Relaxed structures: CuO

The outermost plane of O on both faces of a (101) film of CuO was replaced by S or Se. The film has 12 atoms in its cell. They relaxed, at the in-plane lattice that an earlier step gave it.

A (101) film of CuO, about 8 Å thick, relaxed in LDA (CP2K):
12
Lattice="5.8668 0 0 0 2.8979 0 0 0 19.2993" pbc="T T F"
O 0.476 1.466 6.703
Cu 1.577 0.017 7.167
Cu 4.603 1.466 7.213
O 2.774 1.466 7.664
O 4.82 1.466 9.217
Cu 0.087 0.017 9.65
Cu 3.02 1.466 9.65
O 1.22 1.466 10.082
O 3.267 1.466 11.636
Cu 4.464 0.017 12.132
Cu 1.438 1.466 12.086
O 5.564 1.466 12.597

A (101) film of CuO, about 8 Å thick, with S for the outermost O, spin-polarized, relaxed in LDA (CP2K):
12
Lattice="5.8668 0 0 0 2.8979 0 0 0 19.0549" pbc="T T F"
S 0.401 1.466 5.848
Cu 1.655 0.017 6.906
Cu 4.536 1.466 7.054
O 2.717 1.466 7.62
O 4.832 1.466 9.061
Cu 0.087 0.017 9.527
Cu 3.02 1.466 9.527
O 1.208 1.466 9.994
O 3.324 1.466 11.435
Cu 1.505 1.466 12.001
Cu 4.386 0.017 12.149
S 5.64 1.466 13.207

A (101) film of CuO, about 8 Å thick, with Se for the outermost O, spin-polarized, relaxed in LDA (CP2K):
12
Lattice="5.8668 0 0 0 2.8979 0 0 0 19.0549" pbc="T T F"
Se 0.326 1.466 5.613
Cu 1.654 0.017 6.877
Cu 4.456 1.466 7.033
O 2.66 1.466 7.651
O 4.839 1.466 9.021
Cu 0.087 0.017 9.527
Cu 3.02 1.466 9.527
O 1.201 1.466 10.034
O 3.381 1.466 11.404
Cu 1.584 1.466 12.022
Cu 4.387 0.017 12.178
Se 5.715 1.466 13.442
